Trigonal IrCoGeO6 from first principles

This crystal was modelled from IrCoPbO6 (P312) by rearranging the Co and Ir atoms into a pattern of space group P-31m, then replacing Pb by Ge.

How was it computed?
VASP relaxed the cell in r2SCAN, with PBE PAW potentials (O, Co, Ge_d, Ir), a 520 eV cutoff, Gaussian smearing of 0.1 eV. A copy was also relaxed with the machine-learned potential MACE-MPA-0.

Computing times, on virtual CPUs of a shared Intel Xeon server
Method | k-points | One run
r2SCAN (VASP) | 7×7×3 | not given
r2SCAN (GPAW) | 7×7×3 | 14 min on 8 CPUs
MS1 (VASP) | 7×7×3 | not given
HSE06 (VASP) | 4×4×2 | not given
MACE-MPA-0 | n/a | under 1 s on 1 CPU
PBEsol+DMFT (w2dynamics) | 8×8×4 | not given
One run is the wall time to compute the 18-atom cell from scratch, at fixed geometry with those k-points, plus any analysis of its bands, orbitals and charges, which differs between methods. DMFT's k-points and times are for primitive cells, which can have fewer atoms, and one run covers its bands and all the iterations of its loop.

The properties listed below are for a state with no moment on Co.

Where are the atoms?
The crystal is trigonal (P-31m). Its primitive cell in POSCAR format:
IrCoGeO6
1.0
4.8071 0 0
-2.4036 4.1631 0
0 0 8.4727
O Co Ir Ge
12 2 2 2
Direct
0.011 0.35 0.1295
0.011 0.3319 0.6146
0.6664 0.6609 0.1295
0.6845 0.6791 0.6146
0.3555 0.0055 0.1295
0.3374 0.0055 0.6146
0.6664 0.0055 0.3705
0.6845 0.0055 0.8854
0.3555 0.35 0.3705
0.3374 0.3319 0.8854
0.011 0.6609 0.3705
0.011 0.6791 0.8854
0.3443 0.6721 0.25
0.6776 0.3388 0.25
0.3443 0.6721 0.75
0.6776 0.3388 0.75
0.011 0.0055 0.0303
0.011 0.0055 0.4697

Co has 6 O at 1.88 Å; Ge has 6 O at 1.86 to 1.99 Å; Ir has 6 O at 1.98 Å.

What does the calculation predict?
Property | r2SCAN | MACE-MPA-0
Formation energy (eV/atom) | −1.134 | n/a
Volume per atom (Å³) | 9.42 | 10.03
Bulk modulus (GPa) | n/a | 114

It has no band gap in r2SCAN. Dynamical mean-field theory (PBEsol+DMFT in w2dynamics; U = 8.1 eV and J = 0.88 eV on Co d; a static U of 8 eV on O p) describes the paramagnet at 600 K. Such results depend on U and J, and some true Mott insulators stay metals. The paramagnet is a Fermi liquid. It has a mass enhancement of 1.0 and no large unscreened d moment.

What is known of its stability?
At 0 K, MACE-MPA-0 finds a vibration that is very soft or unstable.